Crystal record: AuInSn3 (Cc)

The starting structure is that of AuSn4 (Aea2), with 1/4 of the Sn replaced by In in one ordered arrangement.

How was it computed?
The geometry is from PBE (VASP, 450 eV cutoff) under symmetry constraints. Values from the machine-learned potential PET-MAD-S 1.6 follow a separate relaxation.

Computing times, on virtual CPUs of a shared server
Method | k-points | One run
PBE (VASP) | 5×5×5 | 2.9 min on 6 CPUs
r2SCAN (VASP) | 5×5×5 | 6.1 min on 8 CPUs
PET-MAD-S 1.6 | n/a | under 1 s on 1 CPU
One run is the wall time to compute the 10-atom cell from scratch, at fixed geometry with those k-points, plus any analysis of its bands, orbitals and charges, which differs between methods.

The density of states is a broadened average over interpolated bands, and can be 20% or more from the value at the Fermi level itself. The k-mesh alone can make changes of about 3% in the density of states, so its trend here is hardly resolved.

Where are the atoms?
data_AuInSn3
_symmetry_space_group_name_H-M 'Cc'
_symmetry_Int_Tables_number 9
_cell_length_a 12.228
_cell_length_b 6.721
_cell_length_c 6.394
_cell_angle_alpha 90
_cell_angle_beta 90.26
_cell_angle_gamma 90
loop_
_atom_site_label
_atom_site_fract_x
_atom_site_fract_y
_atom_site_fract_z
In1 0.3882 0.4163 0.3362
Sn1 0.1303 0.5818 0.1594
Sn2 0.1232 0.0771 0.3291
Sn3 0.3917 0.0698 0.6759
Au1 0.2567 0.2494 0.9992

What does the calculation predict?
Formation energy (eV/atom): PBE gives −0.085, PET-MAD-S 1.6 gives −0.028
Volume per atom (Å³): PBE gives 26.27, PET-MAD-S 1.6 gives 25.19
Bulk modulus (GPa): PET-MAD-S 1.6 gives 55
Density of states at E_F (states/eV per atom): PBE gives 0.43

It has no band gap in PBE.

What is known of its stability?
At 0 K, PET-MAD-S 1.6 finds no imaginary vibration in a supercell of 80 atoms.